Relaxed structures: Mg3BN3

In Mg3BN3, one Mg atom in 18 (4-fold site) was replaced by Cr, As or Ru. All runs used one cell of 42 atoms, in which the atoms and the lattice relaxed.

Mg3BN3 (P63/mmc), relaxed in HSE12s:
{"group": "P6_3/mmc", "cell": {"a": 3.521, "c": 15.959}, "sites": [["B", "2a", 0, 0, 0], ["Mg", "2b", 0, 0, 0.25], ["Mg", "4f", "1/3", "2/3", 0.123], ["N", "2c", "1/3", "2/3", 0.25], ["N", "4e", 0, 0, 0.0834]]}

Cr substituting for Mg (4-fold site) in Mg3BN3 (P63/mmc), 1 in 18, spin-polarized, relaxed in r2SCAN:
42
Lattice="5.3038 3.0866 0.0083 -0.0212 -6.1365 0.0083 -0.0375 0.0217 -15.9852" pbc="T T T"
B 1.688 -3.038 -15.87
B 5.23 -3.003 -15.862
N 3.476 0.044 -14.827
N 1.748 -3.009 -14.528
N 5.256 3.067 -14.528
Mg 1.81 -0.955 -14.04
Cr 5.15 -0.922 -13.991
Mg 3.508 1.987 -14.04
Mg 1.765 -3.035 -12.166
Mg -0.016 -0.021 -12.174
N 0.012 -4.104 -12.025
N 1.763 -1.004 -11.996
N 3.527 2.052 -11.996
Mg 3.51 0.025 -11.785
Mg 0.085 -4.147 -9.968
Mg 3.522 -3.997 -9.958
Mg 1.695 -1.062 -9.967
N 3.552 0 -9.494
N 1.756 -3.063 -9.254
N 0.003 0.001 -9.262
B 3.538 0.009 -8.154
B 1.749 -3.059 -7.915
B -0.004 0.004 -7.924
N 3.52 0.019 -6.815
N 1.744 -3.055 -6.577
N -0.01 0.007 -6.585
Mg 3.505 -1.949 -6.024
Mg 1.816 1.003 -6.034
Mg 5.217 1.016 -6.024
Mg 1.739 -3.053 -4.11
Mg 5.269 -3.04 -4.102
N 1.726 -5.094 -3.992
N 3.501 -2.023 -3.991
N 5.278 1.056 -3.991
Mg 3.515 0.021 -3.777
Mg 1.647 -5.048 -1.951
Mg 3.495 -2.103 -1.951
Mg 0.041 -1.985 -1.959
N 3.512 0.024 -1.513
N 1.726 -3.051 -1.227
N 5.26 -3.029 -1.218
B 3.524 0.016 -0.179

Cr substituting for Mg (4-fold site) in Mg3BN3 (P63/mmc), 1 in 18, spin-polarized, relaxed in PBEsol:
42
Lattice="5.3055 3.0961 0.0084 -0.0285 -6.1427 0.0084 -0.0379 0.0219 -15.9582" pbc="T T T"
B 1.642 -3.061 -15.831
B 5.223 -2.953 -15.823
N 3.51 0.028 -14.761
N 1.716 -3.025 -14.479
N 5.257 3.108 -14.479
Mg 1.808 -0.959 -14.023
Cr 5.163 -0.926 -13.987
Mg 3.514 1.996 -14.023
Mg 1.76 -3.029 -12.152
Mg -0.023 -0.024 -12.161
N 0.003 -4.106 -12.057
N 1.758 -1 -11.981
N 3.525 2.06 -11.981
Mg 3.502 0.033 -11.806
Mg 0.078 -4.149 -9.972
Mg 1.7 -1.058 -9.952
Mg 3.517 -4.004 -9.943
N 3.557 0.001 -9.493
N 1.745 -3.067 -9.26
N 0.002 0.008 -9.268
B 3.543 0.009 -8.145
B 1.741 -3.062 -7.912
B -0.004 0.009 -7.921
N 3.52 0.022 -6.8
N 1.74 -3.057 -6.567
N -0.009 0.007 -6.576
Mg 3.499 -1.951 -6.017
Mg 1.813 1.008 -6.026
Mg 5.218 1.027 -6.017
Mg 1.735 -3.056 -4.083
Mg 5.265 -3.035 -4.075
N 1.72 -5.098 -3.978
N 3.494 -2.02 -3.977
N 5.276 1.066 -3.977
Mg 3.517 0.024 -3.777
Mg 1.644 -5.054 -1.933
Mg 3.484 -2.095 -1.932
Mg 0.031 -1.984 -1.941
N 3.513 0.026 -1.493
N 1.716 -3.053 -1.222
N 5.253 -3.02 -1.213
B 3.559 0 -0.151

Cr substituting for Mg (4-fold site) in Mg3BN3 (P63/mmc), 1 in 18, spin-polarized, relaxed in r2SCAN+rVV10:
42
Lattice="5.2905 3.0802 0.0083 -0.0222 -6.1218 0.0083 -0.0371 0.0214 -15.9654" pbc="T T T"
B 1.68 -3.032 -15.849
B 5.215 -2.991 -15.841
N 3.468 0.044 -14.808
N 1.741 -3.001 -14.506
N 5.242 3.063 -14.506
Mg 1.805 -0.951 -14.022
Cr 5.137 -0.919 -13.977
Mg 3.499 1.982 -14.022
Mg 1.76 -3.027 -12.153
Mg -0.017 -0.021 -12.161
N 0.011 -4.095 -12.014
N 1.758 -1.001 -11.981
N 3.518 2.047 -11.981
Mg 3.501 0.025 -11.771
Mg 0.086 -4.138 -9.959
Mg 1.69 -1.06 -9.955
Mg 3.513 -3.986 -9.946
N 3.544 0 -9.487
N 0.004 0.001 -9.252
N 1.751 -3.056 -9.244
B 3.53 0.008 -8.146
B 1.744 -3.051 -7.904
B -0.004 0.005 -7.912
N 3.511 0.019 -6.808
N 1.739 -3.047 -6.565
N -0.01 0.007 -6.574
Mg 3.495 -1.943 -6.017
Mg 1.812 1 -6.026
Mg 5.203 1.014 -6.017
Mg 1.735 -3.046 -4.105
Mg 5.255 -3.031 -4.097
N 1.721 -5.082 -3.986
N 3.491 -2.017 -3.986
N 5.265 1.055 -3.986
Mg 3.507 0.022 -3.771
Mg 0.04 -1.979 -1.955
Mg 1.641 -5.036 -1.947
Mg 3.484 -2.098 -1.947
N 3.503 0.024 -1.514
N 1.72 -3.044 -1.226
N 5.246 -3.02 -1.217
B 3.517 0.016 -0.18

Cr substituting for Mg (4-fold site) in Mg3BN3 (P63/mmc), 1 in 18, spin-polarized, relaxed in HSE12s:
42
Lattice="5.2857 3.0684 0.008 -0.0145 -6.1118 0.008 -0.0361 0.0208 -15.966" pbc="T T T"
B 1.71 -3.015 -15.864
B 5.219 -3.022 -15.856
N 3.449 0.05 -14.83
N 1.753 -2.992 -14.531
N 5.236 3.04 -14.531
Mg 1.801 -0.949 -14.012
Cr 5.132 -0.922 -13.968
Mg 3.491 1.978 -14.012
Mg 1.764 -3.034 -12.129
Mg -0.008 -0.016 -12.137
N 0.018 -4.089 -11.981
N 1.763 -1.007 -11.978
N 3.521 2.039 -11.978
Mg 3.508 0.016 -11.746
Mg 0.086 -4.128 -9.952
Mg 1.687 -1.06 -9.955
Mg 3.515 -3.98 -9.947
N 3.534 0.001 -9.466
N 1.756 -3.051 -9.234
N 0.002 -0.001 -9.242
B 3.523 0.008 -8.135
B 1.75 -3.047 -7.904
B -0.004 0.002 -7.912
N 3.511 0.015 -6.804
N 1.744 -3.045 -6.574
N -0.009 0.006 -6.582
Mg 3.501 -1.945 -6.014
Mg 1.813 0.995 -6.022
Mg 5.203 1.003 -6.014
Mg 1.74 -3.043 -4.114
Mg 5.259 -3.035 -4.106
N 1.728 -5.076 -3.992
N 3.497 -2.02 -3.992
N 5.266 1.044 -3.992
Mg 3.505 0.018 -3.777
Mg 1.649 -5.031 -1.964
Mg 3.493 -2.102 -1.964
Mg 0.049 -1.98 -1.972
N 3.502 0.02 -1.518
N 1.729 -3.04 -1.231
N 5.251 -3.027 -1.223
B 3.499 0.022 -0.192

Cr substituting for Mg (4-fold site) in Mg3BN3 (P63/mmc), 1 in 18, spin-polarized, relaxed in HSE06:
42
Lattice="5.3029 3.0818 0.008 -0.0175 -6.1334 0.008 -0.0362 0.0209 -16.0055" pbc="T T T"
B 1.702 -3.031 -15.897
B 5.233 -3.018 -15.889
N 3.472 0.045 -14.857
N 1.752 -3.007 -14.56
N 5.255 3.06 -14.56
Mg 1.809 -0.954 -14.053
Mg 3.505 1.984 -14.053
Cr 5.149 -0.923 -14.001
Mg 1.768 -3.04 -12.171
Mg -0.011 -0.018 -12.179
N 0.015 -4.103 -12.026
N 1.766 -1.008 -12.011
N 3.53 2.048 -12.011
Mg 3.514 0.021 -11.788
Mg 0.087 -4.144 -9.981
Mg 3.524 -3.993 -9.973
Mg 1.692 -1.063 -9.981
N 3.549 0 -9.496
N 1.759 -3.062 -9.262
N 0.003 0 -9.27
B 3.536 0.008 -8.16
B 1.752 -3.058 -7.925
B -0.004 0.004 -7.933
N 3.521 0.016 -6.823
N 1.747 -3.055 -6.589
N -0.009 0.007 -6.597
Mg 3.509 -1.95 -6.029
Mg 1.818 1 -6.038
Mg 5.218 1.011 -6.029
Mg 1.743 -3.053 -4.118
Mg 5.273 -3.042 -4.11
N 1.73 -5.093 -4
N 3.504 -2.025 -3.999
N 5.281 1.052 -3.999
Mg 3.516 0.019 -3.784
Mg 1.651 -5.047 -1.961
Mg 3.499 -2.107 -1.961
Mg 0.046 -1.985 -1.969
N 3.513 0.021 -1.515
N 1.73 -3.051 -1.23
N 5.264 -3.032 -1.222
B 3.519 0.018 -0.185

As substituting for Mg (4-fold site) in Mg3BN3 (P63/mmc), 1 in 18, spin-polarized, relaxed in r2SCAN:
{"group": "P31m", "cell": {"a": 6.237, "c": 15.749}, "sites": [["As", "1a", 0, 0, 0.8718], ["B", "3c", 0, 0.3303, 0.5021], ["B", "3c", 0, 0.3618, 0.0001], ["Mg", "1a", 0, 0, 0.6221], ["Mg", "2b", "1/3", "2/3", 0.6205], ["Mg", "2b", "1/3", "2/3", 0.8787], ["Mg", "3c", 0, 0.3343, 0.2457], ["Mg", "3c", 0, 0.3514, 0.7524], ["Mg", "3c", 0, 0.6668, 0.3768], ["Mg", "3c", 0, 0.6699, 0.1197], ["N", "1a", 0, 0, 0.7561], ["N", "2b", "1/3", "2/3", 0.7484], ["N", "3c", 0, 0.3282, 0.5878], ["N", "3c", 0, 0.333, 0.0845], ["N", "3c", 0, 0.3335, 0.4174], ["N", "3c", 0, 0.3927, 0.9164], ["N", "3c", 0, 0.6674, 0.2488]]}

As substituting for Mg (4-fold site) in Mg3BN3 (P63/mmc), 1 in 18, spin-polarized, relaxed in PBEsol:
{"group": "P31m", "cell": {"a": 6.241, "c": 15.688}, "sites": [["As", "1a", 0, 0, 0.8757], ["B", "3c", 0, 0.3298, 0.5028], ["B", "3c", 0, 0.3581, 0.9985], ["Mg", "1a", 0, 0, 0.6219], ["Mg", "2b", "1/3", "2/3", 0.6186], ["Mg", "2b", "1/3", "2/3", 0.877], ["Mg", "3c", 0, 0.334, 0.249], ["Mg", "3c", 0, 0.3503, 0.7496], ["Mg", "3c", 0, 0.6666, 0.379], ["Mg", "3c", 0, 0.6694, 0.1203], ["N", "1a", 0, 0, 0.7593], ["N", "2b", "1/3", "2/3", 0.7473], ["N", "3c", 0, 0.3271, 0.5893], ["N", "3c", 0, 0.3332, 0.0836], ["N", "3c", 0, 0.3333, 0.4173], ["N", "3c", 0, 0.3792, 0.9132], ["N", "3c", 0, 0.6672, 0.2498]]}

As substituting for Mg (4-fold site) in Mg3BN3 (P63/mmc), 1 in 18, spin-polarized, relaxed in r2SCAN+rVV10:
{"group": "P31m", "cell": {"a": 6.222, "c": 15.72}, "sites": [["As", "1a", 0, 0, 0.8728], ["B", "3c", 0, 0.3301, 0.5022], ["B", "3c", 0, 0.3619, 0.9999], ["Mg", "1a", 0, 0, 0.6225], ["Mg", "2b", "1/3", "2/3", 0.6204], ["Mg", "2b", "1/3", "2/3", 0.8784], ["Mg", "3c", 0, 0.3343, 0.2458], ["Mg", "3c", 0, 0.3508, 0.7525], ["Mg", "3c", 0, 0.6668, 0.3769], ["Mg", "3c", 0, 0.6699, 0.1195], ["N", "1a", 0, 0, 0.7567], ["N", "2b", "1/3", "2/3", 0.7483], ["N", "3c", 0, 0.328, 0.588], ["N", "3c", 0, 0.333, 0.0844], ["N", "3c", 0, 0.3335, 0.4173], ["N", "3c", 0, 0.392, 0.916], ["N", "3c", 0, 0.6674, 0.2487]]}

As substituting for Mg (4-fold site) in Mg3BN3 (P63/mmc), 1 in 18, spin-polarized, relaxed in HSE12s:
{"group": "P31m", "cell": {"a": 6.218, "c": 15.654}, "sites": [["As", "1a", 0, 0, 0.8749], ["B", "3c", 0, 0.3295, 0.5023], ["B", "3c", 0, 0.3616, 0.9988], ["Mg", "1a", 0, 0, 0.6241], ["Mg", "2b", "1/3", "2/3", 0.6209], ["Mg", "2b", "1/3", "2/3", 0.8782], ["Mg", "3c", 0, 0.3343, 0.2459], ["Mg", "3c", 0, 0.3523, 0.7535], ["Mg", "3c", 0, 0.6668, 0.3767], ["Mg", "3c", 0, 0.6701, 0.1195], ["N", "1a", 0, 0, 0.7598], ["N", "2b", "1/3", "2/3", 0.7484], ["N", "3c", 0, 0.3272, 0.5879], ["N", "3c", 0, 0.3334, 0.0831], ["N", "3c", 0, 0.3334, 0.4176], ["N", "3c", 0, 0.3901, 0.9149], ["N", "3c", 0, 0.6674, 0.2485]]}

As substituting for Mg (4-fold site) in Mg3BN3 (P63/mmc), 1 in 18, spin-polarized, relaxed in HSE06:
{"group": "P31m", "cell": {"a": 6.236, "c": 15.724}, "sites": [["As", "1a", 0, 0, 0.8742], ["B", "3c", 0, 0.3297, 0.5023], ["B", "3c", 0, 0.3611, 0.9991], ["Mg", "1a", 0, 0, 0.6234], ["Mg", "2b", "1/3", "2/3", 0.6206], ["Mg", "2b", "1/3", "2/3", 0.8783], ["Mg", "3c", 0, 0.3343, 0.2462], ["Mg", "3c", 0, 0.3517, 0.753], ["Mg", "3c", 0, 0.6667, 0.3769], ["Mg", "3c", 0, 0.67, 0.1196], ["N", "1a", 0, 0, 0.7588], ["N", "2b", "1/3", "2/3", 0.7483], ["N", "3c", 0, 0.3274, 0.5879], ["N", "3c", 0, 0.3333, 0.0834], ["N", "3c", 0, 0.3334, 0.4176], ["N", "3c", 0, 0.3892, 0.9151], ["N", "3c", 0, 0.6674, 0.2487]]}

Ru substituting for Mg (4-fold site) in Mg3BN3 (P63/mmc), 1 in 18, spin-polarized, relaxed in r2SCAN:
{"group": "P31m", "cell": {"a": 6.143, "c": 15.992}, "sites": [["B", "3c", 0, 0.3334, 0.5], ["B", "3c", 0, 0.3375, 0.0007], ["Mg", "1a", 0, 0, 0.6201], ["Mg", "2b", "1/3", "2/3", 0.6224], ["Mg", "2b", "1/3", "2/3", 0.8781], ["Mg", "3c", 0, 0.3334, 0.2484], ["Mg", "3c", 0, 0.3377, 0.7521], ["Mg", "3c", 0, 0.6667, 0.3766], ["Mg", "3c", 0, 0.6672, 0.1221], ["N", "1a", 0, 0, 0.7482], ["N", "2b", "1/3", "2/3", 0.7497], ["N", "3c", 0, 0.3325, 0.0845], ["N", "3c", 0, 0.3329, 0.5839], ["N", "3c", 0, 0.3334, 0.4163], ["N", "3c", 0, 0.3539, 0.9171], ["N", "3c", 0, 0.6667, 0.2496], ["Ru", "1a", 0, 0, 0.8779]]}

Ru substituting for Mg (4-fold site) in Mg3BN3 (P63/mmc), 1 in 18, spin-polarized, relaxed in PBEsol:
{"group": "P31m", "cell": {"a": 6.143, "c": 15.965}, "sites": [["B", "3c", 0, 0.3311, 0.9991], ["B", "3c", 0, 0.3326, 0.5003], ["Mg", "1a", 0, 0, 0.6218], ["Mg", "2b", "1/3", "2/3", 0.6229], ["Mg", "2b", "1/3", "2/3", 0.8783], ["Mg", "3c", 0, 0.3331, 0.2482], ["Mg", "3c", 0, 0.3381, 0.7542], ["Mg", "3c", 0, 0.6665, 0.3767], ["Mg", "3c", 0, 0.6668, 0.1211], ["N", "1a", 0, 0, 0.7514], ["N", "2b", "1/3", "2/3", 0.7502], ["N", "3c", 0, 0.3319, 0.5848], ["N", "3c", 0, 0.3321, 0.0836], ["N", "3c", 0, 0.3333, 0.4161], ["N", "3c", 0, 0.3488, 0.9148], ["N", "3c", 0, 0.6664, 0.2491], ["Ru", "1a", 0, 0, 0.8798]]}

Ru substituting for Mg (4-fold site) in Mg3BN3 (P63/mmc), 1 in 18, spin-polarized, relaxed in r2SCAN+rVV10:
{"group": "P31m", "cell": {"a": 6.129, "c": 15.966}, "sites": [["B", "3c", 0, 0.3333, 0.5], ["B", "3c", 0, 0.3373, 0.0005], ["Mg", "1a", 0, 0, 0.6204], ["Mg", "2b", "1/3", "2/3", 0.6224], ["Mg", "2b", "1/3", "2/3", 0.878], ["Mg", "3c", 0, 0.3334, 0.2483], ["Mg", "3c", 0, 0.3375, 0.7522], ["Mg", "3c", 0, 0.6667, 0.3766], ["Mg", "3c", 0, 0.6672, 0.1219], ["N", "1a", 0, 0, 0.7485], ["N", "2b", "1/3", "2/3", 0.7497], ["N", "3c", 0, 0.3326, 0.0846], ["N", "3c", 0, 0.3328, 0.5841], ["N", "3c", 0, 0.3334, 0.4162], ["N", "3c", 0, 0.354, 0.9168], ["N", "3c", 0, 0.6667, 0.2495], ["Ru", "1a", 0, 0, 0.8784]]}
